Relaxed structures: Al4P3As

Biaxial strain was applied to Al4P3As in the (001) plane. Positive strain is tensile. The atoms and the rest of the lattice relaxed, so that the only stress is the imposed one.

Al4P3As (P-4m2), relaxed in rSCAN (GPAW):
{"group": "P-4m2", "cell": {"a": 3.906, "c": 11.041}, "sites": [["Al", "2g", 0, 0.5, 0.1227], ["Al", "2g", 0, 0.5, 0.6315], ["As", "1d", 0, 0, 0.5], ["P", "1a", 0, 0, 0], ["P", "2f", 0.5, 0.5, 0.2456]]}

Al4P3As (P-4m2), -1% biaxial strain in the (001) plane, relaxed in r2SCAN (VASP):
{"group": "P-4m2", "cell": {"a": 3.866, "c": 11.147}, "sites": [["Al", "2g", 0, 0.5, 0.1228], ["Al", "2g", 0, 0.5, 0.6314], ["As", "1d", 0, 0, 0.5], ["P", "1a", 0, 0, 0], ["P", "2f", 0.5, 0.5, 0.2457]]}

Al4P3As (P-4m2), -1% biaxial strain in the (001) plane, relaxed in PBEsol (Quantum ESPRESSO):
{"group": "P-4m2", "cell": {"a": 3.865, "c": 11.143}, "sites": [["Al", "2g", 0, 0.5, 0.1227], ["Al", "2g", 0, 0.5, 0.6315], ["As", "1d", 0, 0, 0.5], ["P", "1a", 0, 0, 0], ["P", "2f", 0.5, 0.5, 0.2456]]}

Al4P3As (P-4m2), -1% biaxial strain in the (001) plane, relaxed in rSCAN (GPAW):
{"group": "P-4m2", "cell": {"a": 3.867, "c": 11.147}, "sites": [["Al", "2g", 0, 0.5, 0.1228], ["Al", "2g", 0, 0.5, 0.6314], ["As", "1d", 0, 0, 0.5], ["P", "1a", 0, 0, 0], ["P", "2f", 0.5, 0.5, 0.2457]]}

Al4P3As (P-4m2), -1% biaxial strain in the (001) plane, relaxed in HSE06 (VASP):
{"group": "P-4m2", "cell": {"a": 3.865, "c": 11.148}, "sites": [["Al", "2g", 0, 0.5, 0.1228], ["Al", "2g", 0, 0.5, 0.6314], ["As", "1d", 0, 0, 0.5], ["P", "1a", 0, 0, 0], ["P", "2f", 0.5, 0.5, 0.2457]]}

Al4P3As (P-4m2), +1% biaxial strain in the (001) plane, relaxed in r2SCAN (VASP):
{"group": "P-4m2", "cell": {"a": 3.945, "c": 10.932}, "sites": [["Al", "2g", 0, 0.5, 0.1227], ["Al", "2g", 0, 0.5, 0.6316], ["As", "1d", 0, 0, 0.5], ["P", "1a", 0, 0, 0], ["P", "2f", 0.5, 0.5, 0.2455]]}

Al4P3As (P-4m2), +1% biaxial strain in the (001) plane, relaxed in PBEsol (Quantum ESPRESSO):
{"group": "P-4m2", "cell": {"a": 3.943, "c": 10.916}, "sites": [["Al", "2g", 0, 0.5, 0.1226], ["Al", "2g", 0, 0.5, 0.6318], ["As", "1d", 0, 0, 0.5], ["P", "1a", 0, 0, 0], ["P", "2f", 0.5, 0.5, 0.2454]]}

Al4P3As (P-4m2), +1% biaxial strain in the (001) plane, relaxed in rSCAN (GPAW):
{"group": "P-4m2", "cell": {"a": 3.945, "c": 10.933}, "sites": [["Al", "2g", 0, 0.5, 0.1227], ["Al", "2g", 0, 0.5, 0.6316], ["As", "1d", 0, 0, 0.5], ["P", "1a", 0, 0, 0], ["P", "2f", 0.5, 0.5, 0.2455]]}

Al4P3As (P-4m2), +1% biaxial strain in the (001) plane, relaxed in HSE06 (VASP):
{"group": "P-4m2", "cell": {"a": 3.943, "c": 10.933}, "sites": [["Al", "2g", 0, 0.5, 0.1227], ["Al", "2g", 0, 0.5, 0.6316], ["As", "1d", 0, 0, 0.5], ["P", "1a", 0, 0, 0], ["P", "2f", 0.5, 0.5, 0.2455]]}

Al4P3As (P-4m2), +2% biaxial strain in the (001) plane, relaxed in r2SCAN (VASP):
{"group": "P-4m2", "cell": {"a": 3.984, "c": 10.821}, "sites": [["Al", "2g", 0, 0.5, 0.1226], ["Al", "2g", 0, 0.5, 0.6317], ["As", "1d", 0, 0, 0.5], ["P", "1a", 0, 0, 0], ["P", "2f", 0.5, 0.5, 0.2454]]}

Al4P3As (P-4m2), +2% biaxial strain in the (001) plane, relaxed in PBEsol (Quantum ESPRESSO):
{"group": "P-4m2", "cell": {"a": 3.982, "c": 10.798}, "sites": [["Al", "2g", 0, 0.5, 0.1225], ["Al", "2g", 0, 0.5, 0.6319], ["As", "1d", 0, 0, 0.5], ["P", "1a", 0, 0, 0], ["P", "2f", 0.5, 0.5, 0.2452]]}

Al4P3As (P-4m2), +2% biaxial strain in the (001) plane, relaxed in rSCAN (GPAW):
{"group": "P-4m2", "cell": {"a": 3.984, "c": 10.822}, "sites": [["Al", "2g", 0, 0.5, 0.1226], ["Al", "2g", 0, 0.5, 0.6317], ["As", "1d", 0, 0, 0.5], ["P", "1a", 0, 0, 0], ["P", "2f", 0.5, 0.5, 0.2454]]}

Al4P3As (P-4m2), +2% biaxial strain in the (001) plane, relaxed in HSE06 (VASP):
{"group": "P-4m2", "cell": {"a": 3.982, "c": 10.822}, "sites": [["Al", "2g", 0, 0.5, 0.1226], ["Al", "2g", 0, 0.5, 0.6317], ["As", "1d", 0, 0, 0.5], ["P", "1a", 0, 0, 0], ["P", "2f", 0.5, 0.5, 0.2454]]}

Al4P3As (P-4m2), +2% biaxial strain in the (001) plane, other dimensions held, relaxed in r2SCAN (VASP):
{"group": "P-4m2", "cell": {"a": 3.984, "c": 11.041}, "sites": [["Al", "2g", 0, 0.5, 0.1227], ["Al", "2g", 0, 0.5, 0.6315], ["As", "1d", 0, 0, 0.5], ["P", "1a", 0, 0, 0], ["P", "2f", 0.5, 0.5, 0.2455]]}

Al4P3As (P-4m2), +2% biaxial strain in the (001) plane, other dimensions held, relaxed in PBEsol (Quantum ESPRESSO):
{"group": "P-4m2", "cell": {"a": 3.982, "c": 11.031}, "sites": [["Al", "2g", 0, 0.5, 0.1226], ["Al", "2g", 0, 0.5, 0.6317], ["As", "1d", 0, 0, 0.5], ["P", "1a", 0, 0, 0], ["P", "2f", 0.5, 0.5, 0.2454]]}

Al4P3As (P-4m2), +2% biaxial strain in the (001) plane, other dimensions held, relaxed in rSCAN (GPAW):
{"group": "P-4m2", "cell": {"a": 3.984, "c": 11.041}, "sites": [["Al", "2g", 0, 0.5, 0.1227], ["Al", "2g", 0, 0.5, 0.6315], ["As", "1d", 0, 0, 0.5], ["P", "1a", 0, 0, 0], ["P", "2f", 0.5, 0.5, 0.2455]]}

Al4P3As (P-4m2), +2% biaxial strain in the (001) plane, other dimensions held, relaxed in HSE06 (VASP):
{"group": "P-4m2", "cell": {"a": 3.982, "c": 11.041}, "sites": [["Al", "2g", 0, 0.5, 0.1227], ["Al", "2g", 0, 0.5, 0.6316], ["As", "1d", 0, 0, 0.5], ["P", "1a", 0, 0, 0], ["P", "2f", 0.5, 0.5, 0.2455]]}
